Relaxed structures: SiC

One point defect at a time was put into SiC: C-on-Si antisite; Si-on-C antisite; He interstitial. The perfect cell has 54 atoms. Its lattice was held, and the atoms relaxed.

A neutral C-on-Si antisite in SiC (F-43m), 54-atom cell, relaxed in r2SCAN (VASP):
{"group": "F-43m", "cell": {"a": 13.062}, "sites": [["C", "4a", 0, 0, 0], ["C", "4c", 0.25, 0.25, 0.25], ["C", "16e", 0.0752, 0.0752, 0.9248], ["C", "16e", 0.0833, 0.0833, 0.5833], ["C", "24g", 0.0833, 0.25, 0.75], ["C", "48h", 0.0834, 0.0834, 0.2502], ["Si", "16e", 0.1667, 0.1667, 0.6667], ["Si", "16e", 0.1667, 0.1667, 0.3333], ["Si", "24f", 0, 0, 0.3334], ["Si", "48h", 0.0011, 0.1648, 0.1648]]}

A neutral Si-on-C antisite in SiC (F-43m), 54-atom cell, relaxed in r2SCAN (VASP):
{"group": "F-43m", "cell": {"a": 13.062}, "sites": [["C", "16e", 0.1667, 0.1667, 0.6667], ["C", "16e", 0.1668, 0.1668, 0.3332], ["C", "24f", 0, 0, 0.3333], ["C", "48h", 0.0003, 0.1694, 0.8306], ["Si", "4a", 0, 0, 0], ["Si", "4d", 0.25, 0.25, 0.75], ["Si", "16e", 0.0834, 0.0834, 0.4166], ["Si", "16e", 0.0937, 0.0937, 0.0937], ["Si", "24g", 0.0829, 0.25, 0.25], ["Si", "48h", 0.0834, 0.0834, 0.7498]]}

A neutral He interstitial in SiC (F-43m), 54-atom cell, relaxed in r2SCAN (VASP):
{"group": "F-43m", "cell": {"a": 13.062}, "sites": [["C", "4a", 0, 0, 0], ["C", "16e", 0.1666, 0.1666, 0.6666], ["C", "16e", 0.1675, 0.1675, 0.3325], ["C", "24f", 0, 0, 0.3322], ["C", "48h", 0, 0.1667, 0.1667], ["He", "4b", 0, 0, 0.5], ["Si", "4d", 0.25, 0.25, 0.75], ["Si", "16e", 0.0834, 0.0834, 0.0834], ["Si", "16e", 0.0857, 0.0857, 0.4143], ["Si", "24g", 0.083, 0.25, 0.25], ["Si", "48h", 0.0833, 0.0833, 0.7501]]}

A neutral He interstitial in SiC (F-43m), 54-atom cell, relaxed in PBEsol (VASP):
{"group": "F-43m", "cell": {"a": 13.075}, "sites": [["C", "4a", 0, 0, 0], ["C", "16e", 0.1667, 0.1667, 0.6667], ["C", "16e", 0.1676, 0.1676, 0.3324], ["C", "24f", 0, 0, 0.3323], ["C", "48h", 0, 0.1667, 0.1667], ["He", "4b", 0, 0, 0.5], ["Si", "4d", 0.25, 0.25, 0.75], ["Si", "16e", 0.0834, 0.0834, 0.0834], ["Si", "16e", 0.0857, 0.0857, 0.4143], ["Si", "24g", 0.083, 0.25, 0.25], ["Si", "48h", 0.0833, 0.0833, 0.7501]]}
